Orthorhombic Ag3Pd3AuSb from first principles

This crystal was built from Ag3In3SnSb (Pmm2; itself made from Ag3Sn by substitution) by replacing Sn by Au, then replacing In by Pd.

How was it computed?
Structure relaxed by PBEsol in a DFT program. Relaxed separately: the machine-learned potential PET-OMAD-S.

Computing times, on virtual CPUs of a shared Intel Xeon (Granite Rapids) server
Method | k-points | One run
PBEsol | 9×4×8 | 2 min on 1 CPU
PET-OMAD-S | n/a | under 1 s on 1 CPU
One run is the wall time to compute the 8-atom cell from scratch, at fixed geometry with those k-points, plus any analysis of its bands, orbitals and charges, which differs between methods.

The density of states is a broadened average over interpolated bands, and can be 20% or more from the value at the Fermi level itself.

Where are the atoms?
The crystal is orthorhombic (Pmmm). Its primitive cell in extended XYZ format, in Å:
8
Lattice="0 4.1331 0 8.1464 0 0 0 0 -3.8759" pbc="T T T"
Ag 0 2.067 -2.907
Ag 1.977 0 -2.907
Ag 6.17 0 -2.907
Pd 4.073 0 -0.969
Pd 2.087 2.067 -0.969
Pd 6.06 2.067 -0.969
Au 0 0 -0.969
Sb 4.073 2.067 -2.907

What does the calculation predict?
Method | Formation energy (eV/atom) | Volume per atom (Å³) | Bulk modulus (GPa) | Density of states at E_F (states/eV per atom)
PBEsol | −0.197 | 16.31 | n/a | 0.34
PET-OMAD-S | −0.187 | 16.29 | 142 | n/a

It has no band gap in PBEsol.

What is known of its stability?
At 0 K, PET-OMAD-S finds no imaginary vibration in a supercell of 32 atoms.